Relaxed structures: CuCr4AlSe8

The amount of I in CuCr4AlSe8 was varied, by putting it in place of one Se atom (next to 3 Cr and 1 Cu) in cells of 28 and 14 atoms. In each cell the atoms and the lattice relaxed.

CuCr4AlSe8 (F-43m), spin-polarized, relaxed in r2SCAN (VASP):
{"group": "F-43m", "cell": {"a": 10.485}, "sites": [["Al", "4b", 0, 0, 0.5], ["Cr", "16e", 0.1213, 0.1213, 0.8787], ["Cu", "4c", 0.25, 0.25, 0.25], ["Se", "16e", 0.117, 0.117, 0.117], ["Se", "16e", 0.1327, 0.1327, 0.6327]]}

I substituting for Se (next to 3 Cr and 1 Cu) in CuCr4AlSe8 (F-43m), 6.25% I, spin-polarized, relaxed in r2SCAN (VASP):
28
Lattice="-0.0035 -5.2879 -5.2879 0 -5.286 5.286 -10.5387 -0.0035 -0.0035" pbc="T T T"
Al -5.253 -5.264 -5.264
Se -1.22 -4.075 -4.075
Se -9.284 -6.515 -4.043
Cr -9.239 -4.001 -4.001
Se -3.873 -6.686 -3.863
Cr -1.26 -6.568 -3.898
Se -6.657 -3.871 -3.871
Cu -2.889 -2.894 -2.894
Cu -7.901 -7.931 -2.645
Se -3.873 -9.149 -1.399
Se -9.122 -3.872 -1.4
Se -6.602 -1.401 -1.401
I -1.348 -1.359 -1.359
Cr -1.26 -9.184 -1.282
Cr -4.022 -6.571 -1.285
Se -1.393 -6.635 -1.349
Cr -6.555 -4.011 -1.273
Cr -9.134 -1.269 -1.269
Se -9.284 -9.329 -1.229
Se -6.527 -6.521 -1.235
Se -4.065 -4.079 -1.221
Al -10.493 -5.252 0.034
Se -4.065 -6.507 1.207
Se -6.504 -4.048 1.238
Cr -6.555 -6.559 1.275
Cr -3.991 -3.99 1.296
Se -9.122 -6.686 1.414
Se -1.383 -3.864 1.422

I substituting for Se (next to 3 Cr and 1 Cu) in CuCr4AlSe8 (F-43m), 6.25% I, spin-polarized, relaxed in PBEsol (VASP):
28
Lattice="0.0007 -5.2162 -5.2162 0 -5.2183 5.2183 -10.3983 0.0007 0.0007" pbc="T T T"
Al -5.18 -5.183 -5.183
Se -9.16 -6.428 -3.989
Se -1.203 -4.025 -4.025
Cr -9.121 -3.947 -3.947
Se -3.797 -6.615 -3.792
Cr -1.243 -6.487 -3.847
Se -6.59 -3.795 -3.795
Cu -2.825 -2.829 -2.829
Cu -7.786 -7.823 -2.604
Se -3.797 -9.01 -1.396
Se -1.389 -6.572 -1.354
Se -8.985 -3.799 -1.402
Se -6.539 -1.395 -1.395
Cr -1.243 -9.065 -1.269
Cr -3.958 -6.486 -1.267
Cr -6.468 -3.95 -1.253
Cr -9.017 -1.252 -1.252
I -1.311 -1.325 -1.325
Se -9.16 -9.207 -1.21
Se -6.43 -6.428 -1.21
Se -4.009 -4.025 -1.199
Al -10.35 -5.18 0.038
Se -4.009 -6.417 1.194
Se -6.415 -3.994 1.225
Cr -6.468 -6.472 1.268
Cr -3.936 -3.936 1.282
Se -8.985 -6.621 1.419
Se -1.388 -3.798 1.42

I substituting for Se (next to 3 Cr and 1 Cu) in CuCr4AlSe8 (F-43m), 12.5% I, spin-polarized, relaxed in r2SCAN (VASP):
14
Lattice="0.0076 5.3276 5.3276 5.3276 0.0076 5.3276 5.3276 5.3276 0.0076" pbc="T T T"
Cr 1.318 1.318 1.318
Cr 4.055 4.055 1.399
Se 6.777 6.777 3.942
Se 3.98 3.98 3.98
Cr 4.055 1.399 4.055
Cr 1.399 4.055 4.055
Al 5.395 5.395 5.395
Se 9.437 6.566 6.566
Se 6.566 9.437 6.566
Se 6.777 3.942 6.777
Se 3.942 6.777 6.777
Cu 7.752 7.752 7.752
I 9.286 9.286 9.286
Se 6.566 6.566 9.437

I substituting for Se (next to 3 Cr and 1 Cu) in CuCr4AlSe8 (F-43m), 12.5% I, spin-polarized, relaxed in PBEsol (VASP):
14
Lattice="-0.0043 5.2457 5.2457 5.2457 -0.0043 5.2457 5.2457 5.2457 -0.0043" pbc="T T T"
Cr 1.292 1.292 1.292
Cr 3.983 3.983 1.373
Se 6.686 6.686 3.843
Se 3.893 3.893 3.893
Cr 3.983 1.373 3.983
Cr 1.373 3.983 3.983
Al 5.313 5.313 5.313
Se 9.285 6.451 6.451
Se 6.451 9.285 6.451
Se 6.686 3.843 6.686
Se 3.843 6.686 6.686
Cu 7.641 7.641 7.641
I 9.151 9.151 9.151
Se 6.451 6.451 9.285
